Relaxed structures: Zn2SiO4

Films of Zn2SiO4 with (010) faces were cut to different thicknesses. Each has the bulk's composition, and bare surfaces. Indices refer to the conventional cell of the ordered crystal (Pbam). The in-plane lattice was held at the bulk's, and all atoms relaxed.

Zn2SiO4 (Pbam), relaxed in r2SCAN+D3(BJ):
{"group": "Pbam", "cell": {"a": 4.911, "b": 9.274, "c": 2.764}, "sites": [["O", "4g", 0.1634, 0.8278, 0], ["O", "4h", 0.2152, 0.0553, 0.5], ["Si", "2a", 0, 0, 0], ["Zn", "4h", 0.0343, 0.3173, 0.5]]}

The (010) surface of Zn2SiO4 (Pbam), 4.7 Å film, relaxed in r2SCAN:
7
Lattice="2.7731 0 0 0 4.9262 0 0 0 16.4311" pbc="T T F"
O 0 3.95 6.738
Zn 1.387 2.709 6.821
O 1.387 0.98 7.546
Si 0 0 8.216
O 1.387 3.946 8.885
Zn 1.387 2.217 9.61
O 0 0.976 9.693

The (010) surface of Zn2SiO4 (Pbam), 4.7 Å film, relaxed in r2SCAN+D3(BJ):
7
Lattice="2.7644 0 0 0 4.9119 0 0 0 16.4311" pbc="T T F"
O 0 3.95 6.73
Zn 1.382 2.705 6.816
O 1.382 0.985 7.554
Si 0 0 8.216
O 1.382 3.927 8.877
Zn 1.382 2.207 9.615
O 0 0.962 9.701

The (010) surface of Zn2SiO4 (Pbam), 9.4 Å film, relaxed in r2SCAN:
14
Lattice="2.7731 0 0 0 4.9262 0 0 0 21.1084" pbc="T T F"
O 0 3.946 6.711
Zn 1.387 2.705 6.908
O 1.387 0.969 7.572
Si 0 4.919 8.15
O 1.387 3.911 8.853
O 0 0.912 9.724
Zn 1.387 2.343 10.07
Zn 1.387 4.806 11.038
O 0 3.375 11.384
O 1.387 1.448 12.255
Si 0 2.456 12.958
O 1.387 3.432 13.537
Zn 1.387 0.242 14.2
O 0 1.483 14.397

The (010) surface of Zn2SiO4 (Pbam), 9.4 Å film, relaxed in r2SCAN+D3(BJ):
14
Lattice="2.7644 0 0 0 4.9119 0 0 0 21.1084" pbc="T T F"
O 0 3.944 6.708
Zn 1.382 2.7 6.908
O 1.382 0.972 7.584
Si 0 4.904 8.155
O 1.382 3.894 8.85
O 0 0.901 9.732
Zn 1.382 2.333 10.067
Zn 1.382 4.789 11.041
O 0 3.357 11.377
O 1.382 1.438 12.259
Si 0 2.448 12.953
O 1.382 3.428 13.524
Zn 1.382 0.244 14.201
O 0 1.488 14.401

The (010) surface of Zn2SiO4 (Pbam), 14.0 Å film, relaxed in r2SCAN:
21
Lattice="2.7731 0 0 0 4.9262 0 0 0 25.7857" pbc="T T F"
O 0 3.968 6.703
Zn 1.387 2.722 6.898
O 1.387 0.99 7.593
Si 0 4.923 8.159
O 1.387 3.913 8.838
O 0 0.897 9.748
Zn 1.387 2.335 10.021
Zn 1.387 4.81 11.107
O 0 3.353 11.341
O 1.387 1.449 12.3
Si 0 2.463 12.893
O 1.387 3.478 13.486
O 0 1.573 14.445
Zn 1.387 0.116 14.679
Zn 1.387 2.591 15.765
O 0 4.029 16.038
O 1.387 1.013 16.947
Si 0 0.003 17.627
O 1.387 3.936 18.193
Zn 1.387 2.204 18.887
O 0 0.958 19.083

The (010) surface of Zn2SiO4 (Pbam), 14.0 Å film, relaxed in PBEsol:
21
Lattice="2.7743 0 0 0 4.9166 0 0 0 25.7857" pbc="T T F"
O 0 3.962 6.669
Zn 1.387 2.719 6.886
O 1.387 0.989 7.57
Si 0 4.913 8.139
O 1.387 3.903 8.821
O 0 0.897 9.737
Zn 1.387 2.336 10.01
Zn 1.387 4.807 11.099
O 0 3.348 11.331
O 1.387 1.44 12.303
Si 0 2.458 12.893
O 1.387 3.476 13.483
O 0 1.568 14.455
Zn 1.387 0.11 14.687
Zn 1.387 2.581 15.776
O 0 4.019 16.049
O 1.387 1.014 16.965
Si 0 0.004 17.647
O 1.387 3.928 18.216
Zn 1.387 2.198 18.9
O 0 0.954 19.116

The (010) surface of Zn2SiO4 (Pbam), 14.0 Å film, relaxed in r2SCAN+D3(BJ):
21
Lattice="2.7644 0 0 0 4.9119 0 0 0 25.7857" pbc="T T F"
O 0 3.963 6.709
Zn 1.382 2.714 6.907
O 1.382 0.991 7.615
Si 0 4.905 8.173
O 1.382 3.892 8.843
O 0 0.882 9.765
Zn 1.382 2.321 10.025
Zn 1.382 4.79 11.119
O 0 3.332 11.338
O 1.382 1.436 12.312
Si 0 2.456 12.893
O 1.382 3.476 13.474
O 0 1.58 14.447
Zn 1.382 0.122 14.666
Zn 1.382 2.591 15.76
O 0 4.03 16.021
O 1.382 1.02 16.942
Si 0 0.007 17.613
O 1.382 3.921 18.17
Zn 1.382 2.198 18.879
O 0 0.949 19.077
